Relaxed structures: AlB2

A uniaxial stress strained AlB2 along [11-20]. Positive strain is tensile. The atoms and the rest of the lattice relaxed, so that the only stress is the imposed one.

AlB2 (P6/mmm), relaxed in SCAN (GPAW):
{"group": "P6/mmm", "cell": {"a": 2.983, "c": 3.312}, "sites": [["Al", "1a", 0, 0, 0], ["B", "2d", "1/3", "2/3", 0.5]]}

AlB2 (P6/mmm), -1.2% uniaxial strain along [11-20], relaxed in r2SCAN (our DFT code):
{"group": "Cmmm", "cell": {"a": 2.958, "b": 5.196, "c": 3.261}, "sites": [["Al", "2a", 0, 0, 0], ["B", "4j", 0, 0.3335, 0.5]]}

AlB2 (P6/mmm), -1.2% uniaxial strain along [11-20], relaxed in PBEsol (our DFT code):
{"group": "Cmmm", "cell": {"a": 2.962, "b": 5.204, "c": 3.258}, "sites": [["Al", "2a", 0, 0, 0], ["B", "4j", 0, 0.3336, 0.5]]}

AlB2 (P6/mmm), -1.2% uniaxial strain along [11-20], relaxed in SG4 (VASP):
{"group": "Cmmm", "cell": {"a": 2.96, "b": 5.199, "c": 3.251}, "sites": [["Al", "2a", 0, 0, 0], ["B", "4j", 0, 0.3336, 0.5]]}

AlB2 (P6/mmm), -1.2% uniaxial strain along [11-20], relaxed in LDA (VASP):
{"group": "Cmmm", "cell": {"a": 2.944, "b": 5.171, "c": 3.233}, "sites": [["Al", "2a", 0, 0, 0], ["B", "4j", 0, 0.3336, 0.5]]}

AlB2 (P6/mmm), -1.2% uniaxial strain along [11-20], relaxed in SCAN (GPAW):
{"group": "Cmmm", "cell": {"a": 2.947, "b": 5.176, "c": 3.316}, "sites": [["Al", "2a", 0, 0, 0], ["B", "4j", 0, 0.3336, 0.5]]}

AlB2 (P6/mmm), -1.2% uniaxial strain along [11-20], relaxed in HSE06 (our DFT code):
{"group": "Cmmm", "cell": {"a": 2.958, "b": 5.202, "c": 3.264}, "sites": [["Al", "2a", 0, 0, 0], ["B", "4j", 0, 0.3337, 0.5]]}

AlB2 (P6/mmm), +1.2% uniaxial strain along [11-20], relaxed in r2SCAN (our DFT code):
{"group": "Cmmm", "cell": {"a": 3.03, "b": 5.177, "c": 3.264}, "sites": [["Al", "2a", 0, 0, 0], ["B", "4j", 0, 0.3332, 0.5]]}

AlB2 (P6/mmm), +1.2% uniaxial strain along [11-20], relaxed in PBEsol (our DFT code):
{"group": "Cmmm", "cell": {"a": 3.034, "b": 5.182, "c": 3.261}, "sites": [["Al", "2a", 0, 0, 0], ["B", "4j", 0, 0.3331, 0.5]]}

AlB2 (P6/mmm), +1.2% uniaxial strain along [11-20], relaxed in SG4 (VASP):
{"group": "Cmmm", "cell": {"a": 3.032, "b": 5.178, "c": 3.254}, "sites": [["Al", "2a", 0, 0, 0], ["B", "4j", 0, 0.3331, 0.5]]}

AlB2 (P6/mmm), +1.2% uniaxial strain along [11-20], relaxed in LDA (VASP):
{"group": "Cmmm", "cell": {"a": 3.015, "b": 5.15, "c": 3.237}, "sites": [["Al", "2a", 0, 0, 0], ["B", "4j", 0, 0.3331, 0.5]]}

AlB2 (P6/mmm), +1.2% uniaxial strain along [11-20], relaxed in SCAN (GPAW):
{"group": "Cmmm", "cell": {"a": 3.018, "b": 5.156, "c": 3.31}, "sites": [["Al", "2a", 0, 0, 0], ["B", "4j", 0, 0.3331, 0.5]]}

AlB2 (P6/mmm), +1.2% uniaxial strain along [11-20], relaxed in HSE06 (our DFT code):
{"group": "Cmmm", "cell": {"a": 3.029, "b": 5.171, "c": 3.268}, "sites": [["Al", "2a", 0, 0, 0], ["B", "4j", 0, 0.333, 0.5]]}

AlB2 (P6/mmm), +2.4% uniaxial strain along [11-20], relaxed in r2SCAN (our DFT code):
{"group": "Cmmm", "cell": {"a": 3.066, "b": 5.167, "c": 3.267}, "sites": [["Al", "2a", 0, 0, 0], ["B", "4j", 0, 0.333, 0.5]]}

AlB2 (P6/mmm), +2.4% uniaxial strain along [11-20], relaxed in PBEsol (our DFT code):
{"group": "Cmmm", "cell": {"a": 3.07, "b": 5.171, "c": 3.262}, "sites": [["Al", "2a", 0, 0, 0], ["B", "4j", 0, 0.3328, 0.5]]}

AlB2 (P6/mmm), +2.4% uniaxial strain along [11-20], relaxed in SG4 (VASP):
{"group": "Cmmm", "cell": {"a": 3.068, "b": 5.167, "c": 3.255}, "sites": [["Al", "2a", 0, 0, 0], ["B", "4j", 0, 0.3328, 0.5]]}

AlB2 (P6/mmm), +2.4% uniaxial strain along [11-20], relaxed in LDA (VASP):
{"group": "Cmmm", "cell": {"a": 3.051, "b": 5.14, "c": 3.237}, "sites": [["Al", "2a", 0, 0, 0], ["B", "4j", 0, 0.3328, 0.5]]}

AlB2 (P6/mmm), +2.4% uniaxial strain along [11-20], relaxed in SCAN (GPAW):
{"group": "Cmmm", "cell": {"a": 3.054, "b": 5.145, "c": 3.309}, "sites": [["Al", "2a", 0, 0, 0], ["B", "4j", 0, 0.3329, 0.5]]}

AlB2 (P6/mmm), +2.4% uniaxial strain along [11-20], relaxed in HSE06 (our DFT code):
{"group": "Cmmm", "cell": {"a": 3.065, "b": 5.158, "c": 3.268}, "sites": [["Al", "2a", 0, 0, 0], ["B", "4j", 0, 0.3326, 0.5]]}

AlB2 (P6/mmm), +2.4% uniaxial strain along [11-20], other dimensions held, relaxed in r2SCAN (our DFT code):
{"group": "Cmmm", "cell": {"a": 3.066, "b": 5.186, "c": 3.261}, "sites": [["Al", "2a", 0, 0, 0], ["B", "4j", 0, 0.3331, 0.5]]}

AlB2 (P6/mmm), +2.4% uniaxial strain along [11-20], other dimensions held, relaxed in PBEsol (our DFT code):
{"group": "Cmmm", "cell": {"a": 3.07, "b": 5.193, "c": 3.259}, "sites": [["Al", "2a", 0, 0, 0], ["B", "4j", 0, 0.333, 0.5]]}

AlB2 (P6/mmm), +2.4% uniaxial strain along [11-20], other dimensions held, relaxed in SG4 (VASP):
{"group": "Cmmm", "cell": {"a": 3.068, "b": 5.189, "c": 3.252}, "sites": [["Al", "2a", 0, 0, 0], ["B", "4j", 0, 0.3329, 0.5]]}

AlB2 (P6/mmm), +2.4% uniaxial strain along [11-20], other dimensions held, relaxed in LDA (VASP):
{"group": "Cmmm", "cell": {"a": 3.051, "b": 5.16, "c": 3.235}, "sites": [["Al", "2a", 0, 0, 0], ["B", "4j", 0, 0.3329, 0.5]]}

AlB2 (P6/mmm), +2.4% uniaxial strain along [11-20], other dimensions held, relaxed in SCAN (GPAW):
{"group": "Cmmm", "cell": {"a": 3.054, "b": 5.166, "c": 3.312}, "sites": [["Al", "2a", 0, 0, 0], ["B", "4j", 0, 0.333, 0.5]]}

AlB2 (P6/mmm), +2.4% uniaxial strain along [11-20], other dimensions held, relaxed in HSE06 (our DFT code):
{"group": "Cmmm", "cell": {"a": 3.065, "b": 5.185, "c": 3.267}, "sites": [["Al", "2a", 0, 0, 0], ["B", "4j", 0, 0.3328, 0.5]]}
